Relaxed structures: Mg2Ag3Cd3

In Mg2Ag3Cd3, one Cd atom in 9 was replaced by Ga, In or Au. All runs used one cell of 24 atoms, in which the atoms and the lattice relaxed.

Ga substituting for Cd in Mg2Ag3Cd3 (P-6m2), 1 in 9, relaxed in r2SCAN (VASP):
24
Lattice="-2.9953 5.188 4.749 -3.0905 -5.2353 4.7406 6.0792 0.0588 4.7406" pbc="T T T"
Ga -1.625 -4.389 4.741
Cd 0.007 -1.695 4.738
Mg 3.039 -1.697 4.741
Cd -1.485 0.873 4.748
Cd 1.501 0.889 4.75
Mg -3.005 -1.782 4.751
Cd -3.011 3.477 4.753
Ag -3.068 -3.484 7.087
Mg -0.086 -3.499 7.067
Ag 3.023 -3.448 7.142
Ag -4.557 -0.903 7.143
Ag -1.536 -0.879 7.115
Ag 1.527 -0.879 7.117
Ag 4.525 -0.833 7.117
Ag -0.005 1.773 7.113
Mg 3.032 1.758 7.115
Ag 1.535 4.346 7.113
Ag -1.481 4.353 7.089
Mg -3.079 1.687 7.163
Cd 1.499 -4.334 9.477
Mg -3.053 -1.7 9.479
Cd 0.007 -1.711 9.482
Cd -1.471 0.865 9.492
Cd 1.514 0.867 9.48

Ga substituting for Cd in Mg2Ag3Cd3 (P-6m2), 1 in 9, relaxed in PBEsol (VASP):
24
Lattice="-2.9825 5.1659 4.7096 -3.0307 -5.1895 4.705 6.0096 0.0299 4.705" pbc="T T T"
Ga -1.594 -4.36 4.705
Mg -2.982 -1.753 4.713
Cd 0.003 -1.692 4.702
Mg 3.001 -1.707 4.705
Cd -1.471 0.861 4.707
Cd 1.481 0.869 4.71
Cd 4.531 0.871 4.704
Ag -3.008 -3.455 7.03
Mg -0.047 -3.464 7.024
Ag -1.479 4.334 7.029
Ag 3.01 -3.442 7.09
Ag -4.5 -0.871 7.09
Ag -1.51 -0.867 7.06
Ag 1.512 -0.874 7.062
Ag 4.487 -0.848 7.061
Mg -3.027 1.697 7.095
Mg 3.001 1.737 7.06
Ag -0.004 1.753 7.058
Ag 1.505 4.316 7.059
Mg -3.013 -1.7 9.406
Cd 0.006 -1.698 9.412
Cd -1.467 0.855 9.418
Cd 1.49 0.854 9.41
Cd 3.016 3.494 9.416

In substituting for Cd in Mg2Ag3Cd3 (P-6m2), 1 in 9, relaxed in r2SCAN (VASP):
24
Lattice="-3.08 5.3347 4.7506 -2.9648 -5.2772 4.7605 6.0526 -0.071 4.7605" pbc="T T T"
Cd -1.501 0.864 4.748
In -1.507 -4.436 4.761
Mg 3.011 -1.827 4.761
Cd 0.009 -1.715 4.757
Cd 4.507 0.79 4.763
Cd 1.477 0.859 4.758
Mg -0.054 3.503 4.755
Ag 3.081 -3.556 7.142
Ag -2.974 -3.479 7.136
Mg 0.091 -3.506 7.143
Ag -1.501 -0.876 7.136
Ag 1.552 -0.905 7.139
Ag 4.537 -0.95 7.138
Ag -4.492 -0.85 7.136
Mg 3.032 1.742 7.136
Mg -2.983 1.819 7.129
Ag 0 1.783 7.132
Ag -1.531 4.432 7.13
Ag 1.454 4.39 7.133
Mg 3.015 -1.812 9.516
Cd 0.006 -1.745 9.523
Cd 1.49 0.836 9.513
Cd -1.473 0.852 9.515
Cd 2.946 3.494 9.509

In substituting for Cd in Mg2Ag3Cd3 (P-6m2), 1 in 9, relaxed in PBEsol (VASP):
24
Lattice="-3.0383 5.2624 4.7171 -2.9608 -5.2231 4.723 6.0037 -0.0474 4.723" pbc="T T T"
In -1.513 -4.387 4.723
Mg 2.992 -1.786 4.723
Cd 0.009 -1.698 4.72
Cd 4.477 0.807 4.728
Cd -1.482 0.855 4.712
Cd 1.469 0.852 4.72
Mg -0.029 3.464 4.721
Ag -2.969 -3.454 7.079
Mg 0.067 -3.466 7.092
Ag 3.037 -3.504 7.088
Ag -4.471 -0.852 7.085
Ag -1.493 -0.868 7.082
Ag 1.527 -0.886 7.084
Ag 4.502 -0.92 7.081
Mg 3 1.727 7.082
Mg -2.964 1.783 7.071
Ag 0.001 1.757 7.079
Ag -1.511 4.374 7.076
Ag 1.459 4.35 7.082
Mg 2.99 -1.765 9.442
Cd -1.462 0.849 9.443
Cd 1.477 0.838 9.443
Cd 2.942 3.466 9.435
Cd 0.004 -1.719 9.451

Au substituting for Cd in Mg2Ag3Cd3 (P-6m2), 1 in 9, relaxed in r2SCAN (VASP):
24
Lattice="-2.9918 5.1819 4.8085 -3.0105 -5.1959 4.812 6.005 0.0092 4.812" pbc="T T T"
Ag -0.013 1.743 2.426
Au -1.449 -4.295 4.812
Mg -2.936 -1.813 4.816
Cd 0.005 -1.693 4.817
Mg 3.016 -1.716 4.812
Cd -1.5 0.877 4.841
Cd 1.474 0.877 4.821
Cd -2.97 3.525 4.833
Mg -0.076 -3.523 7.147
Ag 2.978 -3.451 7.198
Ag -1.516 -0.878 7.216
Ag 1.519 -0.89 7.217
Ag 4.477 -0.85 7.222
Mg 3.01 1.735 7.216
Ag -0.008 1.756 7.216
Ag -1.497 4.3 7.235
Ag 1.505 4.298 7.21
Mg -3.086 1.691 7.286
Cd 1.571 -4.34 9.599
Cd 0.012 -1.742 9.592
Mg -3.036 -1.641 9.617
Cd -1.46 0.846 9.615
Cd 1.5 0.833 9.612
Ag 1.505 -0.888 12.006

Au substituting for Cd in Mg2Ag3Cd3 (P-6m2), 1 in 9, relaxed in PBEsol (VASP):
24
Lattice="-2.9637 5.1333 4.7726 -2.9786 -5.1443 4.7752 5.9444 0.0074 4.7752" pbc="T T T"
Ag 1.479 -0.868 2.403
Ag -0.009 1.721 2.402
Au -1.443 -4.258 4.775
Mg -2.915 -1.787 4.779
Cd 0.002 -1.68 4.778
Mg 2.983 -1.702 4.775
Cd -1.482 0.864 4.799
Cd 1.459 0.864 4.784
Cd -2.943 3.491 4.794
Mg -0.066 -3.48 7.1
Ag -1.496 -0.866 7.162
Ag 1.499 -0.878 7.162
Ag 4.437 -0.843 7.166
Mg -3.044 1.68 7.223
Ag -0.009 1.733 7.161
Mg 2.979 1.717 7.162
Ag 1.491 4.26 7.157
Cd 1.554 -4.298 9.529
Cd 0.009 -1.719 9.524
Mg -3.003 -1.635 9.544
Cd -1.452 0.838 9.545
Cd 1.48 0.828 9.539
Ag 1.488 -0.872 11.921
Ag -0.01 1.711 11.92
